Crystal record: Hf4S2Se5Te (P3m1)

This crystal was built from Zr4S2Se5Te (P3m1; itself made from ZrSe2 by substitution) by replacing Zr by Sn, then replacing Sn by Hf.

VASP relaxed the cell in r2SCAN+D3(BJ), with PBE PAW potentials (S, Se, Te, Hf_pv), a 450 eV cutoff, Gaussian smearing of 0.1 eV. That geometry also served for the hybrid HSE06+D3(BJ) (VASP) and the hybrid MN12-SX (VASP). A copy was also relaxed with rev-vdW-DF2 (VASP).

Computing times, on virtual CPUs of a shared Intel Xeon server
Method | k-points | One run
r2SCAN+D3(BJ) (VASP) | 9×9×1 | not given
r2SCAN+D3(BJ) (GPAW) | 9×9×1 | 5.8 min on 4 CPUs
rev-vdW-DF2 (VASP) | 9×9×1 | not given
r2SCAN-L (VASP) | 9×9×1 | not given
MN12-SX (VASP) | 8×8×1 | not given
HSE06+D3(BJ) (VASP) | 8×8×1 | not given
One run is the wall time to compute the 12-atom cell from scratch, at fixed geometry with those k-points, plus any analysis of its bands, orbitals and charges, which differs between methods. MN12-SX (VASP) takes its exact exchange from every second k-point along each axis. HSE06+D3(BJ) (VASP) takes its exact exchange from every second k-point along each axis.

The formation energy's elemental references include the S8 molecule. HSE06+D3(BJ) tends to make a metal's bands too wide and its moments too large, so a GGA is often nearer to measurement. MN12-SX tends to make a metal's bands too wide and its moments too large, so a GGA is often nearer to measurement. MN12-SX is a screened hybrid meta-GGA of the Minnesota family, fitted to molecules and solids. The density of states is a broadened average over interpolated bands, and can be 20% or more from the value at the Fermi level itself.

The crystal is trigonal (P3m1). Its primitive cell in POSCAR format:
Hf4S2Se5Te
1.0
1.8674 3.2345 0
-3.7349 0 0
0 0 24.8127
S Se Hf Te
2 5 4 1
Direct
0.6667 0.3333 0.6947
0.6667 0.3333 0.9364
0.6667 0.3333 0.179
0.3333 0.6667 0.0547
0.6667 0.3333 0.4459
0.3333 0.6667 0.5715
0.3333 0.6667 0.813
0 0 0.991
0 0 0.24
0 0 0.5088
0 0 0.7493
0.3333 0.6667 0.3157

Formation energy (eV/atom): r2SCAN+D3(BJ) gives −1.565, rev-vdW-DF2 gives −1.370
Volume per atom (Å³): r2SCAN+D3(BJ) gives 24.98, rev-vdW-DF2 gives 24.65
Density of states within 0.4 eV of E_F (states/eV per atom): r2SCAN+D3(BJ) gives 0.17, HSE06+D3(BJ) gives 0.12, rev-vdW-DF2 gives 0.19, MN12-SX gives 0.12

It has no band gap in r2SCAN+D3(BJ), and the states at the Fermi level are mainly Hf d. It has none in MN12-SX or HSE06+D3(BJ) either.